Relaxed structures: CdMg3ZnS2Te3

Biaxial strain was applied to CdMg3ZnS2Te3 in the (001) plane. Positive strain is tensile. Indices refer to the conventional cell of the ordered crystal (Cm). The atoms and the rest of the lattice relaxed, so that the only stress is the imposed one.

CdMg3ZnS2Te3 (Cm), relaxed in LDA (VASP):
{"group": "Cm", "cell": {"a": 14.187, "b": 4.231, "c": 10.445, "beta": 120.3}, "sites": [["Cd", "2a", 0.0172, 0, 0.5382], ["Mg", "2a", 0.193, 0, 0.2565], ["Mg", "2a", 0.288, 0.5, 0.6963], ["Mg", "2a", 0.3807, 0, 0.0966], ["S", "2a", 0.1114, 0.5, 0.681], ["S", "2a", 0.188, 0, 0.0202], ["Te", "2a", 0.0012, 0, 0.2623], ["Te", "2a", 0.2967, 0.5, 0.4399], ["Te", "2a", 0.4129, 0, 0.8578], ["Zn", "2a", 0.1109, 0.5, 0.9012]]}

CdMg3ZnS2Te3 (Cm), relaxed in PBEsol+D3 (SIESTA):
{"group": "Cm", "cell": {"a": 14.334, "b": 4.271, "c": 10.503, "beta": 121.0}, "sites": [["Cd", "2a", 0.0168, 0, 0.5418], ["Mg", "2a", 0.1907, 0, 0.2538], ["Mg", "2a", 0.2878, 0.5, 0.6944], ["Mg", "2a", 0.3817, 0, 0.0986], ["S", "2a", 0.1117, 0.5, 0.6797], ["S", "2a", 0.1885, 0, 0.0192], ["Te", "2a", 0.0018, 0, 0.2652], ["Te", "2a", 0.2957, 0.5, 0.4377], ["Te", "2a", 0.413, 0, 0.8586], ["Zn", "2a", 0.1122, 0.5, 0.9011]]}

CdMg3ZnS2Te3 (Cm), -0.8% biaxial strain in the (001) plane, relaxed in r2SCAN (our DFT code):
{"group": "Cm", "cell": {"a": 14.259, "b": 4.279, "c": 10.598, "beta": 119.36}, "sites": [["Cd", "2a", 0.0167, 0, 0.5372], ["Mg", "2a", 0.1935, 0, 0.2586], ["Mg", "2a", 0.2893, 0.5, 0.6969], ["Mg", "2a", 0.3813, 0, 0.0958], ["S", "2a", 0.1123, 0.5, 0.6811], ["S", "2a", 0.1896, 0, 0.0238], ["Te", "2a", 0.2952, 0.5, 0.4397], ["Te", "2a", 0.4116, 0, 0.8561], ["Te", "2a", 0.4992, 0.5, 0.2593], ["Zn", "2a", 0.1115, 0.5, 0.9015]]}

CdMg3ZnS2Te3 (Cm), -0.8% biaxial strain in the (001) plane, relaxed in PBEsol (our DFT code):
{"group": "Cm", "cell": {"a": 14.202, "b": 4.238, "c": 10.557, "beta": 119.51}, "sites": [["Cd", "2a", 0.0168, 0, 0.5379], ["Mg", "2a", 0.1934, 0, 0.2567], ["Mg", "2a", 0.2884, 0.5, 0.6963], ["Mg", "2a", 0.3814, 0, 0.0967], ["S", "2a", 0.1109, 0.5, 0.6804], ["S", "2a", 0.1885, 0, 0.021], ["Te", "2a", 0.0007, 0, 0.2626], ["Te", "2a", 0.296, 0.5, 0.4399], ["Te", "2a", 0.4126, 0, 0.8576], ["Zn", "2a", 0.1114, 0.5, 0.901]]}

CdMg3ZnS2Te3 (Cm), -0.8% biaxial strain in the (001) plane, relaxed in PBEsol+D3 (SIESTA):
{"group": "Cm", "cell": {"a": 14.217, "b": 4.236, "c": 10.515, "beta": 120.07}, "sites": [["Cd", "2a", 0.0165, 0, 0.541], ["Mg", "2a", 0.1915, 0, 0.2541], ["Mg", "2a", 0.288, 0.5, 0.6945], ["Mg", "2a", 0.3822, 0, 0.0985], ["S", "2a", 0.1111, 0.5, 0.6795], ["S", "2a", 0.1888, 0, 0.0197], ["Te", "2a", 0.0015, 0, 0.2651], ["Te", "2a", 0.2954, 0.5, 0.4381], ["Te", "2a", 0.4126, 0, 0.8582], ["Zn", "2a", 0.1125, 0.5, 0.9013]]}

CdMg3ZnS2Te3 (Cm), -1.6% biaxial strain in the (001) plane, relaxed in r2SCAN (our DFT code):
{"group": "Cm", "cell": {"a": 14.145, "b": 4.244, "c": 10.618, "beta": 118.64}, "sites": [["Cd", "2a", 0.4834, 0.5, 0.4632], ["Mg", "2a", 0.1182, 0.5, 0.9044], ["Mg", "2a", 0.2106, 0, 0.3034], ["Mg", "2a", 0.306, 0.5, 0.7415], ["S", "2a", 0.3103, 0.5, 0.9759], ["S", "2a", 0.3882, 0, 0.3189], ["Te", "2a", 0.001, 0, 0.7403], ["Te", "2a", 0.0887, 0.5, 0.144], ["Te", "2a", 0.2053, 0, 0.56], ["Zn", "2a", 0.3882, 0, 0.0984]]}

CdMg3ZnS2Te3 (Cm), -1.6% biaxial strain in the (001) plane, relaxed in PBEsol (our DFT code):
{"group": "Cm", "cell": {"a": 14.088, "b": 4.204, "c": 10.579, "beta": 118.77}, "sites": [["Cd", "2a", 0.0166, 0, 0.5376], ["Mg", "2a", 0.1939, 0, 0.2565], ["Mg", "2a", 0.2886, 0.5, 0.6959], ["Mg", "2a", 0.3819, 0, 0.0966], ["S", "2a", 0.1105, 0.5, 0.6804], ["S", "2a", 0.1886, 0, 0.0213], ["Te", "2a", 0.0005, 0, 0.2631], ["Te", "2a", 0.2954, 0.5, 0.4401], ["Te", "2a", 0.4123, 0, 0.8575], ["Zn", "2a", 0.1118, 0.5, 0.901]]}

CdMg3ZnS2Te3 (Cm), -1.6% biaxial strain in the (001) plane, relaxed in PBEsol+D3 (SIESTA):
{"group": "Cm", "cell": {"a": 14.102, "b": 4.202, "c": 10.538, "beta": 119.22}, "sites": [["Cd", "2a", 0.0162, 0, 0.5403], ["Mg", "2a", 0.1923, 0, 0.2544], ["Mg", "2a", 0.2881, 0.5, 0.6944], ["Mg", "2a", 0.3827, 0, 0.0981], ["S", "2a", 0.1106, 0.5, 0.6795], ["S", "2a", 0.189, 0, 0.0203], ["Te", "2a", 0.0011, 0, 0.2653], ["Te", "2a", 0.2949, 0.5, 0.4386], ["Te", "2a", 0.4122, 0, 0.8577], ["Zn", "2a", 0.1129, 0.5, 0.9014]]}

CdMg3ZnS2Te3 (Cm), -2.4% biaxial strain in the (001) plane, relaxed in r2SCAN (our DFT code):
{"group": "Cm", "cell": {"a": 14.029, "b": 4.21, "c": 10.641, "beta": 117.92}, "sites": [["Cd", "2a", 0.4835, 0.5, 0.4637], ["Mg", "2a", 0.1178, 0.5, 0.9047], ["Mg", "2a", 0.2104, 0, 0.3037], ["Mg", "2a", 0.3055, 0.5, 0.7416], ["S", "2a", 0.3103, 0.5, 0.9756], ["S", "2a", 0.3886, 0, 0.3188], ["Te", "2a", 0.0013, 0, 0.74], ["Te", "2a", 0.089, 0.5, 0.144], ["Te", "2a", 0.2058, 0, 0.5598], ["Zn", "2a", 0.3878, 0, 0.0983]]}

CdMg3ZnS2Te3 (Cm), -2.4% biaxial strain in the (001) plane, relaxed in PBEsol (our DFT code):
{"group": "Cm", "cell": {"a": 13.972, "b": 4.17, "c": 10.603, "beta": 118.02}, "sites": [["Cd", "2a", 0.4836, 0.5, 0.4627], ["Mg", "2a", 0.1175, 0.5, 0.9035], ["Mg", "2a", 0.2112, 0, 0.3044], ["Mg", "2a", 0.3056, 0.5, 0.7437], ["S", "2a", 0.3113, 0.5, 0.9784], ["S", "2a", 0.39, 0, 0.3195], ["Te", "2a", 0.0881, 0.5, 0.1426], ["Te", "2a", 0.2052, 0, 0.5598], ["Te", "2a", 0.4998, 0.5, 0.7365], ["Zn", "2a", 0.3878, 0, 0.0989]]}

CdMg3ZnS2Te3 (Cm), -2.4% biaxial strain in the (001) plane, relaxed in LDA (VASP):
{"group": "Cm", "cell": {"a": 13.846, "b": 4.129, "c": 10.511, "beta": 118.03}, "sites": [["Cd", "2a", 0.4835, 0.5, 0.4627], ["Mg", "2a", 0.1176, 0.5, 0.9035], ["Mg", "2a", 0.2114, 0, 0.3046], ["Mg", "2a", 0.3055, 0.5, 0.7441], ["S", "2a", 0.3115, 0.5, 0.9789], ["S", "2a", 0.3899, 0, 0.3191], ["Te", "2a", 0.088, 0.5, 0.1424], ["Te", "2a", 0.2053, 0, 0.5598], ["Te", "2a", 0.4994, 0.5, 0.7361], ["Zn", "2a", 0.3879, 0, 0.0989]]}

CdMg3ZnS2Te3 (Cm), -2.4% biaxial strain in the (001) plane, relaxed in PBEsol+D3 (SIESTA):
{"group": "Cm", "cell": {"a": 13.987, "b": 4.168, "c": 10.564, "beta": 118.42}, "sites": [["Cd", "2a", 0.0161, 0, 0.5398], ["Mg", "2a", 0.1931, 0, 0.2546], ["Mg", "2a", 0.2884, 0.5, 0.6944], ["Mg", "2a", 0.3832, 0, 0.0978], ["S", "2a", 0.1101, 0.5, 0.6795], ["S", "2a", 0.1891, 0, 0.0207], ["Te", "2a", 0.0007, 0, 0.2656], ["Te", "2a", 0.2944, 0.5, 0.4391], ["Te", "2a", 0.4118, 0, 0.8576], ["Zn", "2a", 0.1131, 0.5, 0.9011]]}

CdMg3ZnS2Te3 (Cm), -2.4% biaxial strain in the (001) plane, other dimensions held, relaxed in r2SCAN (our DFT code):
{"group": "Cm", "cell": {"a": 14.029, "b": 4.21, "c": 10.517, "beta": 119.51}, "sites": [["Cd", "2a", 0.0171, 0, 0.5381], ["Mg", "2a", 0.193, 0, 0.2567], ["Mg", "2a", 0.289, 0.5, 0.6953], ["Mg", "2a", 0.3817, 0, 0.0954], ["S", "2a", 0.1124, 0.5, 0.6821], ["S", "2a", 0.1892, 0, 0.0231], ["Te", "2a", 0.2942, 0.5, 0.4392], ["Te", "2a", 0.4116, 0, 0.8566], ["Te", "2a", 0.4994, 0.5, 0.261], ["Zn", "2a", 0.1123, 0.5, 0.9026]]}

CdMg3ZnS2Te3 (Cm), -2.4% biaxial strain in the (001) plane, other dimensions held, relaxed in PBEsol (our DFT code):
{"group": "Cm", "cell": {"a": 13.973, "b": 4.17, "c": 10.474, "beta": 119.67}, "sites": [["Cd", "2a", 0.483, 0.5, 0.461], ["Mg", "2a", 0.1179, 0.5, 0.9034], ["Mg", "2a", 0.2119, 0, 0.3055], ["Mg", "2a", 0.3073, 0.5, 0.7457], ["S", "2a", 0.3117, 0.5, 0.9798], ["S", "2a", 0.3889, 0, 0.3184], ["Te", "2a", 0.0874, 0.5, 0.1418], ["Te", "2a", 0.2052, 0, 0.5609], ["Te", "2a", 0.4988, 0.5, 0.7354], ["Zn", "2a", 0.3878, 0, 0.0981]]}

CdMg3ZnS2Te3 (Cm), -2.4% biaxial strain in the (001) plane, other dimensions held, relaxed in PBEsol+D3 (SIESTA):
{"group": "Cm", "cell": {"a": 13.988, "b": 4.168, "c": 10.437, "beta": 120.36}, "sites": [["Cd", "2a", 0.0168, 0, 0.5423], ["Mg", "2a", 0.1904, 0, 0.2513], ["Mg", "2a", 0.2878, 0.5, 0.6922], ["Mg", "2a", 0.3831, 0, 0.0985], ["S", "2a", 0.1118, 0.5, 0.6811], ["S", "2a", 0.1888, 0, 0.0191], ["Te", "2a", 0.002, 0, 0.2676], ["Te", "2a", 0.294, 0.5, 0.4369], ["Te", "2a", 0.4125, 0, 0.8589], ["Zn", "2a", 0.1129, 0.5, 0.9021]]}
